Relaxed structures from a DFT study of Fe on Al's site in AlP (F-43m)

They can include metastable forms and reference structures, such as a clean host or a free molecule. Learned potentials proposed many of the starting structures, and made any amorphous part.

A periodic cell (Al26FeP27, charge -1, atomic moments summing to 3.4 μB), relaxed in r2SCAN:
54
Lattice="-8.2175 0 8.2175 0 8.2175 8.2175 -8.2175 8.2175 0" pbc="T T T"
P -4.109 4.115 4.108
P -6.854 6.854 4.104
P -9.59 9.594 4.104
Al -2.734 2.743 5.479
Al -5.481 5.486 5.476
Al -8.22 8.221 5.473
P -6.845 4.111 6.844
P -9.587 6.849 6.847
P -4.11 6.851 6.849
P -12.329 9.597 6.843
P -6.844 9.591 6.848
P -9.586 12.335 6.849
Al -8.217 5.47 8.218
Al -10.964 8.22 8.213
Al -5.47 8.22 8.223
Al -13.711 10.943 8.236
Al -8.217 10.961 8.218
Al -10.952 13.704 8.236
Fe -8.214 16.421 8.22
P -9.589 4.111 9.592
P -6.847 6.849 9.588
P -12.325 6.853 9.586
P -15.07 9.568 9.574
P -9.59 9.591 9.588
P -4.106 9.597 9.593
P -12.331 12.325 9.587
P -6.849 12.336 9.585
P -9.594 15.08 9.571
Al -13.705 8.237 10.947
Al -16.416 10.937 10.938
Al -8.239 13.715 10.937
Al -10.949 16.418 10.948
Al -10.954 5.486 10.958
Al -8.214 8.221 10.963
Al -10.961 10.961 10.965
Al -5.484 10.961 10.956
Al -13.694 13.688 10.961
P -9.581 6.853 12.33
P -12.324 9.587 12.327
P -6.845 9.593 12.332
P -15.071 12.327 12.325
P -9.579 12.327 12.329
P -12.325 15.063 12.327
Al -10.945 8.236 13.709
Al -8.236 10.936 13.718
Al -13.688 10.96 13.69
Al -16.414 13.713 13.715
Al -10.957 13.687 13.693
Al -13.703 16.417 13.706
P -9.579 9.565 15.083
P -12.32 12.324 15.067
P -15.059 15.077 15.081
Al -10.938 10.942 16.417
Al -13.699 13.703 16.417

A periodic cell (Al26FeP27, charge +1), relaxed in r2SCAN:
54
Lattice="-8.2175 0 8.2175 0 8.2175 8.2175 -8.2175 8.2175 0" pbc="T T T"
Al -2.725 2.73 0.036
Al -5.473 5.479 0.035
Al -2.742 0.042 2.741
Al -0.034 2.733 2.727
Al -5.476 2.752 2.743
Al -8.188 5.48 2.743
Al -2.743 5.485 2.745
Al -5.486 8.202 2.731
P -4.11 4.12 4.109
P -6.85 6.859 4.113
P -9.584 9.591 4.121
Al -5.476 0.043 5.477
Al -8.186 2.728 5.495
Al -2.741 2.751 5.474
Al -10.947 5.473 5.487
Al -5.476 5.485 5.473
Al -0.032 5.481 5.475
Al -8.216 8.217 5.489
Al -2.728 8.203 5.49
Al -5.478 10.949 5.481
P -6.848 4.125 6.847
P -9.586 6.852 6.848
P -4.117 6.859 6.847
P -12.311 9.592 6.849
P -6.848 9.591 6.848
P -9.583 12.323 6.851
Al -5.489 2.731 8.18
Al -8.217 5.489 8.217
Al -2.744 5.481 8.182
Al -10.945 8.218 8.219
Al -5.489 8.218 8.217
Al -8.216 10.947 8.218
Fe -8.212 16.396 8.222
P -15.169 9.494 9.482
P -9.514 15.149 9.51
P -9.587 4.127 9.587
P -12.318 6.859 9.587
P -6.849 6.852 9.587
P -9.586 9.592 9.588
P -4.122 9.592 9.585
P -12.329 12.32 9.589
P -6.852 12.324 9.585
Al -5.486 5.476 10.949
Al -8.217 8.218 10.948
Al -10.954 10.948 10.958
P -9.587 6.86 12.32
P -12.326 9.59 12.327
P -6.85 9.593 12.315
P -15.062 12.321 12.324
P -9.586 12.319 12.33
P -12.325 15.054 12.328
P -12.322 12.32 15.066
P -15.139 15.148 15.141
P -9.479 9.487 15.177

A periodic cell (Al26FeP27, charge +1, atomic moments summing to 2 μB), relaxed in r2SCAN:
54
Lattice="-8.2175 0 8.2175 0 8.2175 8.2175 -8.2175 8.2175 0" pbc="T T T"
Al -5.471 5.493 0.039
Al -2.742 0.055 2.748
Al -5.481 2.752 2.738
Al -8.188 5.503 2.744
Al -2.732 5.453 2.735
Al -8.236 10.932 2.74
Al -5.439 8.183 2.786
P -4.106 4.103 4.111
P -6.841 6.845 4.138
P -9.578 9.586 4.135
Al -2.773 8.198 5.439
Al -5.476 0.055 5.469
Al -2.733 2.753 5.483
Al -10.95 5.481 5.486
Al -5.481 5.451 5.486
Al -0.034 5.507 5.476
Al -8.208 8.212 5.503
Al -5.482 10.962 5.486
P -4.129 6.851 6.838
P -6.861 4.087 6.854
P -9.583 6.842 6.854
P -12.304 9.584 6.853
P -6.848 9.602 6.853
P -9.578 12.337 6.85
Fe -8.214 0.048 8.217
Al -5.479 2.717 8.197
Al -8.217 5.469 8.218
Al -2.74 5.498 8.178
Al -10.938 8.21 8.226
Al -5.493 8.214 8.212
Al -2.741 10.937 8.225
Al -8.214 10.963 8.222
P -9.531 15.15 9.522
P -9.578 4.086 9.577
P -12.302 6.847 9.598
P -6.853 6.845 9.578
P -15.065 9.461 9.582
P -9.587 9.602 9.583
P -4.127 9.587 9.581
P -12.326 12.335 9.586
P -6.852 12.338 9.591
Al -5.487 5.483 10.947
Al -8.223 8.214 10.934
Al -10.951 10.964 10.95
P -9.595 6.853 12.301
P -12.327 9.617 12.324
P -6.858 9.589 12.303
P -15.066 12.335 12.329
P -9.589 12.338 12.322
P -12.327 15.06 12.325
Al -8.213 10.934 13.693
P -9.584 9.475 15.076
P -12.33 12.337 15.064
P -15.11 15.147 15.14

A periodic cell (Al26FeP27, charge +1, atomic moments summing to 3.5 μB), relaxed in r2SCAN:
54
Lattice="-8.2175 0 8.2175 0 8.2175 8.2175 -8.2175 8.2175 0" pbc="T T T"
Al -5.469 5.461 0.032
Al -2.729 0.048 2.732
Al -5.472 2.73 2.745
Al -2.748 5.48 2.745
Al -5.475 8.216 2.744
Al -8.188 5.461 2.752
P -4.109 4.1 4.109
P -6.845 6.849 4.11
P -9.569 9.59 4.109
Al -5.488 0.048 5.486
Al -2.746 2.73 5.472
Al -8.21 2.754 5.488
Al -10.948 5.493 5.488
Al -5.471 5.48 5.471
Al -0.029 5.463 5.466
Al -8.207 8.216 5.484
Al -2.738 8.215 5.477
P -6.85 4.127 6.848
P -4.11 6.848 6.843
P -6.842 9.592 6.844
P -9.59 12.302 6.843
P -9.585 6.863 6.851
P -12.328 9.589 6.865
Al -10.945 2.754 8.228
Al -5.487 2.757 8.207
Al -8.217 5.496 8.218
Al -2.747 5.463 8.185
Al -10.954 8.216 8.227
Al -5.48 8.215 8.208
Al -8.218 10.941 8.217
Fe -8.213 16.42 8.221
P -9.585 4.127 9.587
P -12.327 6.85 9.59
P -6.85 6.863 9.584
P -15.094 9.557 9.561
P -9.592 9.592 9.591
P -4.108 9.589 9.57
P -12.331 12.332 9.597
P -6.846 12.301 9.591
P -9.561 15.051 9.562
Al -5.485 5.495 10.948
Al -8.224 2.758 10.951
Al -8.227 8.216 10.953
Al -10.957 10.958 10.96
P -9.591 6.848 12.323
P -12.324 9.595 12.329
P -6.865 9.59 12.325
P -15.053 12.332 12.322
P -9.596 12.331 12.333
P -12.325 15.07 12.327
Al -13.691 10.958 13.696
P -9.554 9.551 15.098
P -12.318 12.331 15.058
P -15.092 15.051 15.09

A periodic cell (Al26FeP27, charge +3, atomic moments summing to 2.2 μB), relaxed in r2SCAN:
54
Lattice="-8.2175 0 8.2175 0 8.2175 8.2175 -8.2175 8.2175 0" pbc="T T T"
Al -5.453 5.46 0.047
Al -2.75 2.751 0.073
Al -5.48 2.766 2.735
Al -2.744 5.487 2.741
Al -2.768 0.068 2.77
Al -0.069 2.755 2.758
Al -8.174 5.458 2.771
Al -5.463 8.179 2.757
P -4.109 4.123 4.108
P -6.855 6.858 4.114
P -9.588 9.588 4.134
Al -5.449 0.068 5.447
Al -0.05 5.459 5.449
Al -8.147 2.752 5.462
Al -2.739 2.765 5.48
Al -10.937 5.483 5.497
Al -5.475 5.487 5.473
Al -8.214 8.216 5.501
Al -2.752 8.176 5.462
Al -5.486 10.939 5.488
P -12.303 9.587 6.848
P -6.853 4.126 6.853
P -9.586 6.854 6.852
P -4.115 6.86 6.853
P -6.851 9.591 6.85
P -9.574 12.327 6.859
Al -5.465 2.753 8.146
Al -8.216 5.505 8.218
Al -2.764 5.461 8.164
Al -10.936 8.216 8.222
Al -5.501 8.219 8.215
Al -8.214 10.944 8.22
Fe -8.212 16.381 8.224
P -15.153 9.526 9.504
P -9.58 4.126 9.583
P -12.324 6.858 9.581
P -6.848 6.854 9.585
P -9.585 9.591 9.583
P -4.131 9.586 9.588
P -12.333 12.313 9.6
P -6.86 12.335 9.579
P -9.564 15.122 9.566
Al -5.496 5.485 10.94
Al -8.219 8.218 10.932
Al -10.947 10.938 10.949
P -9.58 6.858 12.318
P -12.325 9.597 12.329
P -6.846 9.588 12.301
P -15.051 12.312 12.32
P -9.6 12.308 12.339
P -12.325 15.042 12.328
P -12.314 12.309 15.054
P -15.093 15.123 15.082
P -9.489 9.511 15.159

A periodic cell (Al26FeP27, charge +3, atomic moments summing to 3.4 μB), relaxed in r2SCAN:
54
Lattice="-8.2175 0 8.2175 0 8.2175 8.2175 -8.2175 8.2175 0" pbc="T T T"
Al -2.743 2.733 0.018
Al -5.461 5.493 0.035
Fe -8.215 8.216 0.003
Al -0.028 2.734 2.745
Al -5.481 2.761 2.738
Al -2.766 0.056 2.763
Al -8.186 5.492 2.759
Al -5.447 8.202 2.771
P -4.105 4.105 4.112
P -6.844 6.848 4.125
P -9.584 9.584 4.124
Al -5.454 0.056 5.451
Al -8.204 2.734 5.472
Al -2.732 2.757 5.483
Al -10.945 5.479 5.491
Al -5.48 5.476 5.481
Al -0.036 5.496 5.463
Al -8.218 8.224 5.496
Al -2.761 8.215 5.455
Al -5.491 10.961 5.491
P -6.852 4.088 6.845
P -4.123 6.854 6.842
P -9.58 6.83 6.856
P -12.31 9.585 6.85
P -6.858 9.583 6.86
P -9.582 12.34 6.852
Al -5.475 2.733 8.185
Al -8.217 5.469 8.217
Al -2.753 5.497 8.176
Al -10.941 8.224 8.217
Al -5.493 8.226 8.222
Al -8.214 10.981 8.22
P -9.587 4.088 9.585
P -12.309 6.847 9.593
P -6.857 6.833 9.577
P -15.075 9.502 9.579
P -9.576 9.583 9.576
P -4.123 9.589 9.584
P -12.323 12.319 9.588
P -6.848 12.34 9.588
P -9.57 15.109 9.58
Al -5.494 5.48 10.941
Al -8.213 8.227 10.942
Al -10.944 10.961 10.945
Al -10.952 5.476 10.957
P -9.591 6.854 12.313
P -12.327 9.606 12.326
P -6.851 9.589 12.314
P -15.063 12.32 12.329
P -9.591 12.32 12.321
P -12.327 15.033 12.325
P -9.567 9.506 15.084
P -12.331 12.318 15.064
P -15.073 15.11 15.083

A periodic cell (Al26FeP27, charge -3, atomic moments summing to 2.4 μB), relaxed in r2SCAN:
54
Lattice="-8.2175 0 8.2175 0 8.2175 8.2175 -8.2175 8.2175 0" pbc="T T T"
P -4.109 4.107 4.106
P -6.847 6.851 4.104
P -9.582 9.594 4.113
Al -5.489 5.48 5.485
Al -8.207 8.216 5.476
Al -10.949 10.95 5.489
P -6.844 4.1 6.84
P -4.1 6.849 6.847
P -6.838 9.599 6.842
P -9.581 6.851 6.86
P -12.335 9.593 6.853
P -9.582 12.333 6.851
Al -8.214 5.449 8.22
Al -10.962 8.218 8.225
Al -5.473 8.216 8.214
Fe -0.003 8.22 8.215
Al -8.211 10.962 8.222
Al -13.736 10.929 8.267
Al -10.914 13.725 8.257
P -15.108 9.537 9.545
P -9.546 15.114 9.549
P -9.59 4.098 9.598
P -12.337 6.851 9.584
P -6.851 6.851 9.577
P -9.591 9.597 9.598
P -4.096 9.593 9.579
P -12.325 12.332 9.582
P -6.848 12.337 9.59
Al -10.95 5.483 10.948
Al -13.74 8.253 10.925
Al -16.381 10.921 10.928
Al -5.488 10.946 10.947
Al -8.253 13.733 10.921
Al -10.924 16.401 10.936
Al -8.216 8.214 10.964
Al -10.959 10.967 10.973
Al -13.697 13.685 10.954
P -9.587 6.848 12.332
P -12.325 9.579 12.324
P -6.853 9.597 12.329
P -15.068 12.34 12.317
P -9.581 12.341 12.333
P -12.325 15.065 12.327
Al -10.916 8.249 13.725
Al -8.264 10.925 13.728
Al -13.693 10.966 13.679
Al -16.39 13.726 13.73
Al -10.954 13.683 13.702
Al -13.729 16.401 13.72
P -9.548 9.54 15.104
P -12.332 12.334 15.069
P -15.112 15.117 15.103
Al -10.918 10.933 16.387
Al -13.746 13.73 16.396

A periodic cell (Al26FeP27, charge -2, atomic moments summing to 2.6 μB), relaxed in r2SCAN:
54
Lattice="-8.2175 0 8.2175 0 8.2175 8.2175 -8.2175 8.2175 0" pbc="T T T"
Fe 0 0 0
P -4.107 4.115 4.108
P -6.852 6.851 4.099
P -9.591 9.594 4.098
Al -5.482 5.488 5.482
Al -8.22 8.219 5.464
Al -10.953 10.954 5.482
P -6.843 4.106 6.846
P -9.588 6.847 6.847
P -12.336 9.593 6.844
P -6.845 9.59 6.845
P -9.588 12.336 6.846
P -4.099 6.848 6.851
Al -8.217 5.462 8.22
Al -10.97 8.219 8.215
Al -5.462 8.219 8.22
Al -8.218 10.967 8.218
Al -13.723 10.926 8.257
Al -10.921 13.723 8.261
P -9.544 15.106 9.547
P -9.591 4.104 9.591
P -6.844 6.849 9.588
P -12.335 6.851 9.583
P -15.103 9.553 9.551
P -9.589 9.59 9.592
P -4.099 9.593 9.593
P -12.328 12.33 9.58
P -6.847 12.335 9.588
Al -13.728 8.256 10.925
Al -16.395 10.927 10.93
Al -8.26 13.723 10.924
Al -10.926 16.392 10.929
Al -10.952 5.489 10.952
Al -8.214 8.217 10.973
Al -10.968 10.964 10.969
Al -5.482 10.955 10.954
Al -13.688 13.684 10.966
P -9.585 6.85 12.338
P -12.326 9.577 12.326
P -6.842 9.592 12.336
P -15.072 12.329 12.327
P -9.579 12.328 12.328
P -12.326 15.072 12.326
Al -10.926 8.256 13.729
Al -8.253 10.927 13.725
Al -13.683 10.963 13.686
Al -16.391 13.724 13.731
Al -10.964 13.683 13.688
Al -13.723 16.392 13.726
P -9.55 9.555 15.1
P -12.324 12.329 15.073
P -15.106 15.107 15.107
Al -10.929 10.926 16.397
Al -13.729 13.724 16.393

A periodic cell (Al26FeP27, atomic moments summing to 4.1 μB), relaxed in r2SCAN:
54
Lattice="-8.2175 0 8.2175 0 8.2175 8.2175 -8.2175 8.2175 0" pbc="T T T"
Al -2.732 2.734 0.009
Al -5.473 5.475 0.003
Al -2.74 0.009 2.741
Al -5.479 2.747 2.74
Al -0.006 2.736 2.734
Al -8.217 5.476 2.745
P -4.109 4.116 4.109
P -6.851 6.854 4.109
P -9.589 9.592 4.113
Al -5.477 0.009 5.477
Al -8.211 2.734 5.486
Al -2.738 2.746 5.478
Al -10.953 5.475 5.481
Al -5.477 5.484 5.476
Al -0.001 5.476 5.474
Al -8.218 8.219 5.48
Al -2.735 8.218 5.483
P -6.847 4.119 6.846
P -9.587 6.852 6.848
P -4.112 6.853 6.85
P -12.321 9.592 6.845
P -6.847 9.591 6.847
P -9.584 12.33 6.849
Al -5.482 2.736 8.208
Al -8.217 5.481 8.218
Al -2.743 5.476 8.214
Al -10.955 8.219 8.217
Al -5.479 8.219 8.219
Al -8.217 10.955 8.218
Fe -8.214 16.419 8.22
P -9.588 4.119 9.589
P -12.324 6.854 9.585
P -6.848 6.852 9.587
P -15.08 9.578 9.571
P -9.587 9.591 9.588
P -4.114 9.592 9.59
P -12.331 12.323 9.589
P -6.851 12.331 9.585
P -9.588 15.07 9.586
Al -10.958 5.484 10.959
Al -5.48 5.477 10.955
Al -13.697 8.219 10.955
Al -8.216 8.219 10.956
Al -10.958 10.954 10.96
P -9.585 6.854 12.325
P -12.325 9.589 12.328
P -6.846 9.592 12.322
P -15.062 12.323 12.322
P -9.589 12.322 12.333
P -12.326 15.062 12.327
Al -13.692 10.954 13.695
P -9.568 9.573 15.087
P -12.319 12.322 15.065
P -15.065 15.07 15.067

A periodic cell (Al26FeP27, charge +2, atomic moments summing to 2.9 μB), relaxed in r2SCAN:
54
Lattice="-8.2175 0 8.2175 0 8.2175 8.2175 -8.2175 8.2175 0" pbc="T T T"
Al -2.741 2.73 0.02
Al -5.458 5.488 0.038
Al -0.03 2.733 2.741
Al -5.483 2.754 2.736
Al -2.738 5.466 2.742
Al -2.764 0.067 2.761
Al -8.183 5.488 2.762
Al -5.442 8.189 2.774
P -4.107 4.103 4.112
P -6.842 6.853 4.127
P -9.575 9.586 4.128
Al -5.458 0.066 5.453
Al -8.203 2.73 5.475
Al -2.731 2.752 5.483
Al -10.941 5.484 5.493
Al -5.479 5.467 5.478
Al -0.038 5.492 5.46
Al -8.21 8.213 5.502
Al -2.765 8.2 5.452
Al -5.486 10.956 5.49
P -6.855 4.095 6.848
P -4.127 6.856 6.841
P -9.579 6.844 6.858
P -12.306 9.587 6.857
P -6.853 9.599 6.855
P -9.58 12.341 6.854
Al -5.477 2.732 8.183
Al -8.217 5.471 8.217
Al -2.755 5.494 8.174
Al -10.935 8.215 8.226
Al -5.499 8.216 8.213
Al -8.212 10.967 8.222
Fe -8.215 16.428 8.22
P -9.585 4.096 9.581
P -6.859 6.846 9.576
P -12.306 6.85 9.594
P -15.077 9.495 9.577
P -9.581 9.6 9.581
P -4.127 9.591 9.577
P -12.328 12.325 9.591
P -6.85 12.344 9.587
P -9.574 15.109 9.583
Al -5.496 5.486 10.938
Al -8.223 8.217 10.936
Al -10.947 10.954 10.949
P -9.592 6.856 12.31
P -12.326 9.61 12.328
P -6.859 9.591 12.309
P -15.061 12.325 12.325
P -9.593 12.326 12.326
P -12.327 15.047 12.325
P -9.566 9.498 15.087
P -12.324 12.326 15.061
P -15.069 15.109 15.079

A periodic cell (Al63FeP64, charge -1, atomic moments summing to 3.4 μB), relaxed in r2SCAN:
128
Lattice="-10.9567 0 10.9567 0 10.9567 10.9567 -10.9567 10.9567 0" pbc="T T T"
P -4.109 4.109 4.108
P -6.849 6.849 4.108
P -9.59 9.589 4.1
P -12.328 12.326 4.099
Al -5.479 5.479 5.478
Al -8.226 8.223 5.471
Al -10.959 10.956 5.465
Al -13.69 13.691 5.472
P -6.849 4.109 6.848
P -9.589 6.847 6.844
P -4.109 6.849 6.848
P -12.327 9.587 6.845
P -6.849 9.587 6.844
P -15.067 12.327 6.844
P -9.589 12.326 6.844
P -12.326 15.068 6.845
Al -8.225 5.473 8.221
Al -10.96 8.214 8.215
Al -5.476 8.222 8.221
Al -13.698 10.955 8.214
Al -8.216 10.958 8.215
Al -16.438 13.691 8.221
Al -10.956 13.698 8.214
Al -13.689 16.441 8.222
P -9.586 4.101 9.587
P -12.325 6.844 9.588
P -6.848 6.846 9.586
P -15.066 9.587 9.586
P -9.587 9.586 9.586
P -4.108 9.585 9.587
P -17.808 12.328 9.585
P -12.326 12.327 9.586
P -6.847 12.325 9.588
P -15.067 15.069 9.586
P -9.588 15.067 9.587
P -12.327 17.812 9.588
Al -10.957 5.462 10.957
Al -13.697 8.213 10.954
Al -8.216 8.213 10.959
Al -16.445 10.956 10.955
Al -10.956 10.956 10.957
Al -5.468 10.955 10.959
Al -19.188 13.678 10.977
Al -13.698 13.698 10.957
Al -8.215 13.698 10.956
Al -16.437 16.434 10.962
Al -10.957 16.445 10.956
Al -13.686 19.187 10.979
Fe -10.956 21.907 10.957
P -12.328 4.101 12.327
P -15.066 6.846 12.327
P -9.589 6.843 12.325
P -17.806 9.586 12.326
P -12.327 9.586 12.327
P -6.848 9.586 12.327
P -20.543 12.311 12.313
P -15.067 12.326 12.325
P -9.587 12.327 12.327
P -4.106 12.328 12.328
P -17.802 15.065 12.322
P -12.326 15.067 12.326
P -6.847 15.069 12.327
P -15.071 17.802 12.325
P -9.588 17.812 12.324
P -12.331 20.555 12.312
Al -13.689 5.473 13.692
Al -16.438 8.222 13.692
Al -10.954 8.214 13.698
Al -19.187 10.976 13.679
Al -13.697 10.958 13.698
Al -8.216 10.954 13.699
Al -21.893 13.669 13.67
Al -16.439 13.695 13.697
Al -10.958 13.698 13.699
Al -5.476 13.691 13.692
Al -19.174 16.425 13.695
Al -13.699 16.438 13.697
Al -8.225 16.441 13.69
Al -16.435 19.168 13.699
Al -10.978 19.198 13.67
Al -13.685 21.89 13.68
P -12.325 6.847 15.069
P -15.065 9.587 15.068
P -9.587 9.587 15.069
P -17.802 12.322 15.065
P -12.325 12.325 15.069
P -6.848 12.327 15.069
P -20.549 15.06 15.061
P -15.063 15.062 15.066
P -9.588 15.069 15.068
P -17.808 17.8 15.067
P -12.323 17.808 15.061
P -15.07 20.544 15.067
Al -13.688 8.223 16.442
Al -16.435 10.963 16.435
Al -10.955 10.956 16.448
Al -19.173 13.693 16.427
Al -13.697 13.693 16.444
Al -8.225 13.69 16.441
Al -21.904 16.434 16.435
Al -16.435 16.43 16.435
Al -10.967 16.434 16.435
Al -19.173 19.17 16.441
Al -13.697 19.17 16.429
Al -16.435 21.906 16.435
P -12.324 9.588 17.813
P -15.069 12.321 17.805
P -9.586 12.326 17.814
P -17.806 15.062 17.804
P -12.32 15.06 17.809
P -20.547 17.807 17.809
P -15.062 17.8 17.804
P -17.8 20.544 17.803
Al -13.683 10.975 19.192
Al -16.43 13.695 19.173
Al -10.977 13.669 19.201
Al -19.171 16.438 19.173
Al -13.696 16.424 19.175
Al -21.892 19.197 19.2
Al -16.436 19.168 19.171
Al -19.186 21.89 19.19
P -15.068 15.065 20.548
P -17.799 17.802 20.545
P -12.327 12.31 20.558
P -20.54 20.555 20.557
Al -13.681 13.677 21.893
Al -16.434 16.434 21.907
Al -19.185 19.187 21.891

A periodic cell (Al63FeP64, atomic moments summing to 4.1 μB), relaxed in r2SCAN:
128
Lattice="-10.9567 0 10.9567 0 10.9567 10.9567 -10.9567 10.9567 0" pbc="T T T"
Al -2.734 2.733 -0.001
Al -5.475 5.475 0.002
Al -5.477 2.74 2.738
Al -8.218 5.48 2.74
Al -8.225 10.957 2.732
Al -10.954 13.691 2.735
P -4.109 4.112 4.108
P -6.848 6.852 4.108
P -9.589 9.587 4.105
P -12.326 12.326 4.106
Al -5.478 0.004 5.478
Al -8.22 2.74 5.481
Al -2.738 2.74 5.476
Al -10.956 5.475 5.482
Al -5.479 5.48 5.478
Al -0.002 5.476 5.476
Al -13.693 8.215 5.48
Al -8.219 8.22 5.477
Al -10.957 10.955 5.475
Al -5.477 10.958 5.479
Al -8.217 13.691 5.478
P -6.848 4.112 6.848
P -9.586 6.85 6.847
P -4.109 6.852 6.847
P -12.325 9.589 6.848
P -6.849 9.589 6.847
P -15.064 12.331 6.848
P -9.59 12.325 6.847
P -12.327 15.066 6.848
Al -10.958 2.734 8.223
Al -5.48 2.74 8.218
Al -13.694 5.477 8.22
Al -8.22 5.478 8.218
Al -2.739 5.48 8.216
Al -16.433 8.215 8.221
Al -10.957 8.217 8.218
Al -5.478 8.221 8.218
Al -19.175 10.954 8.219
Al -13.696 10.957 8.217
Al -8.217 10.957 8.217
Al -2.731 10.957 8.226
Al -10.956 13.696 8.217
Al -5.478 13.691 8.218
Al -8.218 16.433 8.219
Al -10.954 19.177 8.222
P -9.587 4.106 9.587
P -12.324 6.848 9.589
P -6.849 6.85 9.584
P -15.066 9.589 9.588
P -9.587 9.588 9.587
P -4.105 9.587 9.588
P -17.807 12.327 9.587
P -12.326 12.328 9.587
P -6.848 12.325 9.59
P -15.065 15.067 9.585
P -9.59 15.067 9.59
P -12.328 17.808 9.586
Al -10.956 5.474 10.957
Al -5.481 5.476 10.954
Al -13.696 8.217 10.957
Al -8.218 8.217 10.956
Al -16.439 10.955 10.957
Al -10.957 10.957 10.957
Al -5.475 10.955 10.957
Al -19.179 13.691 10.958
Al -13.696 13.696 10.957
Al -8.217 13.696 10.957
Al -10.957 16.44 10.957
Al -13.692 19.177 10.959
Al -8.222 19.177 10.954
Fe -10.956 21.908 10.957
P -12.326 4.106 12.326
P -9.589 6.848 12.324
P -15.065 6.85 12.328
P -17.809 9.587 12.325
P -12.326 9.588 12.326
P -6.848 9.589 12.325
P -20.558 12.315 12.312
P -15.066 12.325 12.323
P -9.587 12.328 12.326
P -4.107 12.326 12.327
P -17.804 15.064 12.328
P -12.324 15.067 12.324
P -6.849 15.067 12.328
P -15.066 17.802 12.325
P -9.586 17.808 12.327
P -12.319 20.555 12.318
Al -13.694 5.478 13.694
Al -8.219 5.477 13.694
Al -16.436 8.221 13.695
Al -10.957 8.217 13.696
Al -5.48 8.216 13.693
Al -13.696 10.957 13.696
Al -8.217 10.957 13.696
Al -16.435 13.69 13.696
Al -10.957 13.696 13.696
Al -13.695 16.433 13.695
Al -10.96 19.177 13.692
Al -13.695 21.911 13.695
P -12.328 6.85 15.066
P -15.065 9.589 15.066
P -9.589 9.589 15.065
P -17.807 12.322 15.063
P -12.324 12.325 15.066
P -6.849 12.331 15.065
P -20.542 15.064 15.066
P -15.065 15.064 15.065
P -9.587 15.066 15.065
P -17.804 17.803 15.065
P -12.325 17.803 15.066
P -15.068 20.54 15.068
Al -13.695 8.221 16.437
Al -8.219 8.215 16.433
Al -10.956 10.955 16.439
Al -13.696 13.691 16.436
Al -16.435 16.432 16.435
P -12.325 9.587 17.809
P -15.061 12.323 17.809
P -9.587 12.326 17.808
P -17.805 15.064 17.805
P -12.328 15.063 17.806
P -20.544 17.803 17.804
P -15.066 17.803 17.805
P -17.802 20.54 17.802
P -15.065 15.063 20.542
P -17.804 17.802 20.546
P -12.312 12.315 20.559
P -20.552 20.555 20.551

A periodic cell (Al63FeP64, charge +2, atomic moments summing to 2.9 μB), relaxed in r2SCAN:
128
Lattice="-10.9567 0 10.9567 0 10.9567 10.9567 -10.9567 10.9567 0" pbc="T T T"
Al -2.746 2.731 0.015
Al -5.479 5.481 0.015
Al -8.207 8.234 0.032
Al -0.025 2.729 2.741
Al -5.489 2.751 2.743
Al -8.214 5.484 2.744
Al -2.742 5.478 2.742
Al -5.465 8.211 2.749
Al -2.756 0.041 2.753
Al -10.926 8.234 2.751
Al -8.186 10.939 2.77
P -4.109 4.107 4.11
P -6.846 6.85 4.111
P -9.579 9.594 4.13
P -12.321 12.321 4.127
Al -5.479 0.029 5.478
Al -8.215 2.751 5.468
Al -2.743 2.751 5.488
Al -10.944 5.482 5.478
Al -5.479 5.481 5.478
Al -0.016 5.482 5.479
Al -13.692 8.226 5.488
Al -8.209 8.211 5.492
Al -2.747 8.213 5.467
Al -5.478 10.944 5.478
Al -10.95 10.957 5.506
Al -8.217 13.698 5.486
P -6.848 4.107 6.848
P -4.11 6.85 6.847
P -9.589 6.848 6.855
P -12.327 9.586 6.856
P -6.854 9.589 6.854
P -15.058 12.328 6.855
P -9.584 12.336 6.856
P -12.326 15.067 6.855
Al -8.204 0.041 8.2
Al -5.469 2.75 8.213
Al -13.692 5.479 8.222
Al -8.216 5.478 8.214
Al -2.742 5.486 8.214
Al -16.425 8.226 8.221
Al -10.955 8.221 8.225
Al -5.49 8.213 8.209
Al -0.032 8.24 8.21
Al -2.769 10.949 8.188
Al -13.688 10.961 8.226
Al -8.223 10.959 8.223
Al -10.956 13.702 8.225
Al -5.487 13.698 8.217
Al -8.222 16.445 8.223
P -9.596 4.1 9.591
P -12.327 6.847 9.586
P -6.856 6.849 9.589
P -15.058 9.586 9.587
P -9.591 9.59 9.589
P -4.128 9.6 9.58
P -17.787 12.321 9.592
P -12.325 12.333 9.589
P -6.858 12.337 9.583
P -15.058 15.067 9.586
P -9.586 15.076 9.586
P -12.321 17.813 9.592
Al -8.217 2.728 10.93
Al -5.477 5.482 10.938
Al -2.745 8.241 10.923
Fe -10.958 0.008 10.955
Al -10.958 5.488 10.955
Al -13.689 8.221 10.959
Al -8.227 8.222 10.954
Al -16.408 10.957 10.963
Al -10.957 10.963 10.956
Al -5.507 10.96 10.951
Al -13.688 13.702 10.957
Al -8.225 13.703 10.957
Al -10.954 16.436 10.959
P -12.322 4.101 12.318
P -15.058 6.848 12.325
P -9.59 6.847 12.323
P -17.784 9.594 12.334
P -12.325 9.59 12.323
P -6.858 9.587 12.325
P -20.555 12.254 12.317
P -15.057 12.336 12.329
P -9.59 12.333 12.323
P -4.127 12.324 12.32
P -17.811 15.055 12.328
P -12.327 15.076 12.327
P -6.854 15.068 12.327
P -15.059 17.822 12.327
P -9.589 17.813 12.325
P -12.302 20.592 12.314
Al -8.226 5.48 13.687
Al -10.96 8.222 13.687
Al -5.49 8.227 13.69
Al -13.69 10.959 13.69
Al -8.227 10.962 13.687
Al -16.427 13.697 13.696
Al -10.956 13.703 13.689
Al -13.691 16.444 13.692
P -12.324 6.849 15.058
P -15.059 9.589 15.06
P -9.589 9.587 15.056
P -17.794 12.336 15.076
P -12.331 12.337 15.056
P -6.855 12.327 15.059
P -20.542 15.056 15.06
P -15.066 15.078 15.065
P -9.587 15.068 15.06
P -17.811 17.804 15.059
P -12.328 17.819 15.062
P -15.067 20.541 15.064
Al -8.224 8.227 16.424
Al -10.963 10.96 16.406
Al -13.697 13.698 16.427
Al -16.437 16.447 16.433
P -12.333 9.599 17.786
P -15.078 12.336 17.793
P -9.595 12.324 17.787
P -17.805 15.078 17.805
P -12.33 15.059 17.805
P -20.543 17.821 17.811
P -15.063 17.803 17.807
P -17.805 20.541 17.804
Al -10.944 13.688 19.167
P -15.064 15.058 20.541
P -17.808 17.819 20.543
P -12.313 12.26 20.558
P -20.557 20.592 20.567
